Computed properties of Au7Zn2Ga2 (Imm2)

The starting structure is a calculated one from the Alexandria database (agm005571035).

How was it computed?
The geometry is from r2SCAN (our DFT code, 500 eV cutoff) under symmetry constraints. Single-point runs followed with the hybrid HISS (our DFT code). Values from PBEsol (our DFT code) and the machine-learned potential MACE-MPA-0 follow a separate relaxation.

Computing times, on virtual CPUs of a shared AMD EPYC server
Method | k-points | One run
r2SCAN (our DFT code) | 7×7×7 | 1.9 min on 2 CPUs
r2SCAN (VASP) | 7×7×7 | not given
PBEsol (our DFT code) | 7×7×7 | 2.2 min on 1 CPU
r2SCAN+SOC (our DFT code) | 7×7×7 | 2.8 min on 4 CPUs
HSE06 (our DFT code) | 7×7×7 | 75 s on 16 CPUs
HISS (our DFT code) | 7×7×7 | 96 s on 16 CPUs
MACE-MPA-0 | n/a | under 1 s on 1 CPU
One run is the wall time to compute the 11-atom cell from scratch, at fixed geometry with those k-points, plus any analysis of its bands, orbitals and charges, which differs between methods.

HISS tends to make a metal's bands too wide and its moments too large, so a GGA is often nearer to measurement. HISS is a doubly range-separated hybrid on PBE, with exact exchange only at middle range. The density of states is a broadened average over interpolated bands, and can be 20% or more from the value at the Fermi level itself.

Where are the atoms?
data_Au7Zn2Ga2
_symmetry_space_group_name_H-M 'Imm2'
_symmetry_Int_Tables_number 44
_cell_length_a 4.212
_cell_length_b 12.544
_cell_length_c 7.023
_cell_angle_alpha 90
_cell_angle_beta 90
_cell_angle_gamma 90
loop_
_atom_site_label
_atom_site_fract_x
_atom_site_fract_y
_atom_site_fract_z
Zn1 0 0 0.6248
Zn2 0.5 0 0.3107
Ga1 0 0.1951 0.8297
Au1 0 0 0.0052
Au2 0 0.1401 0.333
Au3 0 0.3411 0.5465
Au4 0 0.364 0.1188

What does the calculation predict?
Formation energy (eV/atom): r2SCAN gives −0.122, PBEsol gives −0.142, MACE-MPA-0 gives −0.136
Volume per atom (Å³): r2SCAN gives 16.87, PBEsol gives 16.44, MACE-MPA-0 gives 17.50
Density of states within 0.4 eV of E_F (states/eV per atom): r2SCAN gives 0.27, PBEsol gives 0.28, HISS gives 0.23
Highest phonon at Γ (cm⁻¹): PBEsol gives 182, MACE-MPA-0 gives 166

It has no band gap in r2SCAN. It has none in HSE06 or HISS either.

What is known of its stability?
At 0 K, PBEsol finds it unstable against strain.